Relaxed structures: Ge3N4

One point defect at a time was put into Ge3N4: Ge vacancy; Ge interstitial. The perfect cell has 28 atoms. Its lattice was held, and the atoms relaxed.

A neutral Ge interstitial in Ge3N4 (P63/m), 28-atom cell, spin-polarized, relaxed in PBE (VASP):
{"group": "P-3", "cell": {"a": 8.122, "c": 6.222}, "sites": [["Ge", "1b", 0, 0, 0.5], ["Ge", "6g", 0.1681, 0.4095, 0.6299], ["Ge", "6g", 0.1691, 0.407, 0.1268], ["N", "2d", "1/3", "2/3", 0.1293], ["N", "2d", "1/3", "2/3", 0.631], ["N", "6g", 0.0243, 0.3349, 0.3787], ["N", "6g", 0.0245, 0.3321, 0.878]]}
